Relaxed structures: RuIr2Co

The amount of Pt in RuIr2Co was varied, by putting it in place of one Ru atom in cells of 32 and 20 atoms. In each cell the atoms and the lattice relaxed.

RuIr2Co (I-4m2), relaxed in r2SCAN+rVV10:
{"group": "I-4m2", "cell": {"a": 3.714, "c": 7.521}, "sites": [["Co", "2a", 0, 0, 0], ["Ir", "2b", 0, 0, 0.5], ["Ir", "2d", 0, 0.5, 0.75], ["Ru", "2c", 0, 0.5, 0.25]]}

RuIr2Co (I-4m2), relaxed in HISS:
{"group": "I-4m2", "cell": {"a": 3.695, "c": 7.491}, "sites": [["Co", "2a", 0, 0, 0], ["Ir", "2b", 0, 0, 0.5], ["Ir", "2d", 0, 0.5, 0.75], ["Ru", "2c", 0, 0.5, 0.25]]}

RuIr2Co (I-4m2), relaxed in HSE06:
{"group": "I-4m2", "cell": {"a": 3.702, "c": 7.519}, "sites": [["Co", "2a", 0, 0, 0], ["Ir", "2b", 0, 0, 0.5], ["Ir", "2d", 0, 0.5, 0.75], ["Ru", "2c", 0, 0.5, 0.25]]}

Pt substituting for Ru in RuIr2Co (I-4m2), 12.5% Pt, spin-polarized, relaxed in r2SCAN (doubtful: the cells may be in different spin or electronic states, so their differences needn't come from the stated change):
{"group": "P-4m2", "cell": {"a": 7.56, "c": 7.518}, "sites": [["Co", "4j", 0, 0.2502, 0.2473], ["Co", "4k", 0.2512, 0.5, 0.7505], ["Ir", "1a", 0, 0, 0], ["Ir", "1b", 0.5, 0.5, 0], ["Ir", "2g", 0, 0.5, 0.9997], ["Ir", "4i", 0.2527, 0.2527, 0.5], ["Ir", "4j", 0, 0.254, 0.7512], ["Ir", "4k", 0.2497, 0.5, 0.2497], ["Pt", "1d", 0, 0, 0.5], ["Ru", "1c", 0.5, 0.5, 0.5], ["Ru", "2g", 0, 0.5, 0.4984], ["Ru", "4h", 0.2498, 0.2498, 0]]}

Pt substituting for Ru in RuIr2Co (I-4m2), 12.5% Pt, spin-polarized, relaxed in PBEsol (doubtful):
{"group": "P-4m2", "cell": {"a": 7.448, "c": 7.51}, "sites": [["Co", "4j", 0, 0.2514, 0.2471], ["Co", "4k", 0.251, 0.5, 0.7506], ["Ir", "1a", 0, 0, 0], ["Ir", "1b", 0.5, 0.5, 0], ["Ir", "2g", 0, 0.5, 0.9993], ["Ir", "4i", 0.2526, 0.2526, 0.5], ["Ir", "4j", 0, 0.2542, 0.7517], ["Ir", "4k", 0.249, 0.5, 0.2496], ["Pt", "1d", 0, 0, 0.5], ["Ru", "1c", 0.5, 0.5, 0.5], ["Ru", "2g", 0, 0.5, 0.4989], ["Ru", "4h", 0.2499, 0.2499, 0]]}

Pt substituting for Ru in RuIr2Co (I-4m2), 12.5% Pt, spin-polarized, relaxed in r2SCAN+rVV10 (doubtful: the cells may be in different spin or electronic states, so their differences needn't come from the stated change):
{"group": "P-4m2", "cell": {"a": 7.535, "c": 7.495}, "sites": [["Co", "4j", 0, 0.2503, 0.2475], ["Co", "4k", 0.2512, 0.5, 0.7505], ["Ir", "1a", 0, 0, 0], ["Ir", "1b", 0.5, 0.5, 0], ["Ir", "2g", 0, 0.5, 0.9997], ["Ir", "4i", 0.2526, 0.2526, 0.5], ["Ir", "4j", 0, 0.2539, 0.7512], ["Ir", "4k", 0.2497, 0.5, 0.2497], ["Pt", "1d", 0, 0, 0.5], ["Ru", "1c", 0.5, 0.5, 0.5], ["Ru", "2g", 0, 0.5, 0.4984], ["Ru", "4h", 0.2498, 0.2498, 0]]}

Pt substituting for Ru in RuIr2Co (I-4m2), 20% Pt, relaxed in r2SCAN:
{"group": "I-4", "cell": {"a": 8.358, "c": 7.538}, "sites": [["Co", "2d", 0, 0.5, 0.75], ["Co", "8g", 0.1004, 0.2016, 0.2522], ["Ir", "2b", 0, 0, 0.5], ["Ir", "2c", 0, 0.5, 0.25], ["Ir", "8g", 0.102, 0.6959, 0.9996], ["Ir", "8g", 0.1022, 0.2027, 0.7484], ["Pt", "2a", 0, 0, 0], ["Ru", "8g", 0.0992, 0.6999, 0.4994]]}

Pt substituting for Ru in RuIr2Co (I-4m2), 20% Pt, relaxed in PBEsol:
{"group": "I-4", "cell": {"a": 8.327, "c": 7.507}, "sites": [["Co", "2d", 0, 0.5, 0.75], ["Co", "8g", 0.1004, 0.2015, 0.2523], ["Ir", "2b", 0, 0, 0.5], ["Ir", "2c", 0, 0.5, 0.25], ["Ir", "8g", 0.1018, 0.6961, 0.9997], ["Ir", "8g", 0.1019, 0.2026, 0.7484], ["Pt", "2a", 0, 0, 0], ["Ru", "8g", 0.0994, 0.6999, 0.4995]]}

Pt substituting for Ru in RuIr2Co (I-4m2), 20% Pt, relaxed in r2SCAN+rVV10:
{"group": "I-4", "cell": {"a": 8.333, "c": 7.517}, "sites": [["Co", "2d", 0, 0.5, 0.75], ["Co", "8g", 0.1004, 0.2015, 0.2521], ["Ir", "2b", 0, 0, 0.5], ["Ir", "2c", 0, 0.5, 0.25], ["Ir", "8g", 0.1019, 0.696, 0.9996], ["Ir", "8g", 0.1021, 0.2026, 0.7485], ["Pt", "2a", 0, 0, 0], ["Ru", "8g", 0.0993, 0.6999, 0.4994]]}

Pt substituting for Ru in RuIr2Co (I-4m2), 20% Pt, relaxed in HSE06:
{"group": "I-4", "cell": {"a": 8.313, "c": 7.51}, "sites": [["Co", "2d", 0, 0.5, 0.75], ["Co", "8g", 0.1006, 0.2022, 0.2521], ["Ir", "2b", 0, 0, 0.5], ["Ir", "2c", 0, 0.5, 0.25], ["Ir", "8g", 0.1025, 0.6955, 0.9994], ["Ir", "8g", 0.1036, 0.203, 0.7484], ["Pt", "2a", 0, 0, 0], ["Ru", "8g", 0.0989, 0.7002, 0.4996]]}
